Mg4La2NdCu4 (Immm)

Mg4La2NdCu4 was built from Mg4La3Ag4 (Immm) by replacing 33.3% of the La by Nd in an ordered pattern, then replacing Ag by Cu.

How was it computed?
Structure relaxed by PBEsol in the program VASP. Relaxed separately: the machine-learned potential MACE-MPA-0.

Computing times, on virtual CPUs of a shared Intel Xeon server
Method | k-points | One run
PBEsol (VASP) | 7×7×7 | 14 min on 16 CPUs
MACE-MPA-0 | n/a | under 1 s on 1 CPU
One run is the wall time to compute the 11-atom cell from scratch, at fixed geometry with those k-points, plus any analysis of its bands, orbitals and charges, which differs between methods.

PBEsol: Without U the 4f levels lie too near the Fermi level. The density of states is a broadened average over interpolated bands, and can be 20% or more from the value at the Fermi level itself. The spins were started parallel, and another order may lie lower.

Where are the atoms?
The crystal is orthorhombic (Immm). Its primitive cell in extended XYZ format, in Å:
11
Lattice="-3.907 0 0 0 8.1772 0 1.9535 -4.0886 -7.4621" pbc="T T T"
Mg -1.953 6.643 -2.611
Mg 0 -2.554 -4.851
Mg -1.953 1.535 -2.611
Mg 0 2.554 -4.851
Cu -1.953 5.777 0
Cu -1.953 2.4 0
Cu -1.953 4.089 -3.928
Cu 0 0 -3.534
Nd 0 0 0
La 0 4.089 -1.655
La -1.953 0 -5.807

What does the calculation predict?
Property | PBEsol | MACE-MPA-0
Formation energy (eV/atom) | −0.086 | −0.139
Spin moment per atom (μB) | 0.34 | n/a
Volume per atom (Å³) | 21.67 | 22.60
Bulk modulus (GPa) | n/a | 46
Density of states within 0.4 eV of E_F (states/eV per atom) | 1.30 | n/a

It has no band gap in PBEsol, and the states at the Fermi level are mainly Nd f.

What is known of its stability?
At 0 K, MACE-MPA-0 finds no imaginary vibration in a supercell of 22 atoms.